Relaxed structures: AlPS4

In AlPS4, every S atom was replaced by O or Se. Each began in the structure of AlPS4, and the atoms and the lattice relaxed within its symmetry.

AlPS4 (I-4), relaxed in LDA (GPAW):
{"group": "I-4", "cell": {"a": 5.399, "c": 8.611}, "sites": [["Al", "2a", 0, 0, 0], ["P", "2d", 0, 0.5, 0.75], ["S", "8g", 0.218, 0.2621, 0.6245]]}

AlPS4 (I-4), relaxed in r2SCAN+rVV10 (VASP):
{"group": "I-4", "cell": {"a": 5.501, "c": 8.725}, "sites": [["Al", "2a", 0, 0, 0], ["P", "2d", 0, 0.5, 0.75], ["S", "8g", 0.2201, 0.273, 0.6262]]}

AlPSe4 (I-4), relaxed in r2SCAN (VASP):
{"group": "I-4", "cell": {"a": 5.91, "c": 9.191}, "sites": [["Al", "2a", 0, 0, 0], ["P", "2d", 0, 0.5, 0.75], ["Se", "8g", 0.223, 0.2706, 0.6236]]}

AlPSe4 (I-4), relaxed in r2SCAN+rVV10 (VASP):
{"group": "I-4", "cell": {"a": 5.803, "c": 9.213}, "sites": [["Al", "2a", 0, 0, 0], ["P", "2d", 0, 0.5, 0.75], ["Se", "8g", 0.2221, 0.2624, 0.6234]]}

AlPSe4 (I-4), held on the lattice of AlPS4, relaxed in r2SCAN (VASP):
{"group": "I-4", "cell": {"a": 5.591, "c": 8.709}, "sites": [["Al", "2a", 0, 0, 0], ["P", "2d", 0, 0.5, 0.75], ["Se", "8g", 0.2211, 0.2438, 0.6221]]}

AlPSe4 (I-4), held on the lattice of AlPS4, relaxed in PBEsol (Quantum ESPRESSO):
{"group": "I-4", "cell": {"a": 5.532, "c": 8.604}, "sites": [["Al", "2a", 0, 0, 0], ["P", "2d", 0, 0.5, 0.75], ["Se", "8g", 0.2173, 0.2332, 0.6196]]}

AlPSe4 (I-4), held on the lattice of AlPS4, relaxed in LDA (GPAW):
{"group": "I-4", "cell": {"a": 5.399, "c": 8.611}, "sites": [["Al", "2a", 0, 0, 0], ["P", "2d", 0, 0.5, 0.75], ["Se", "8g", 0.2178, 0.2257, 0.6195]]}

AlPSe4 (I-4), held on the lattice of AlPS4, relaxed in r2SCAN+rVV10 (VASP):
{"group": "I-4", "cell": {"a": 5.501, "c": 8.725}, "sites": [["Al", "2a", 0, 0, 0], ["P", "2d", 0, 0.5, 0.75], ["Se", "8g", 0.2211, 0.2371, 0.6222]]}
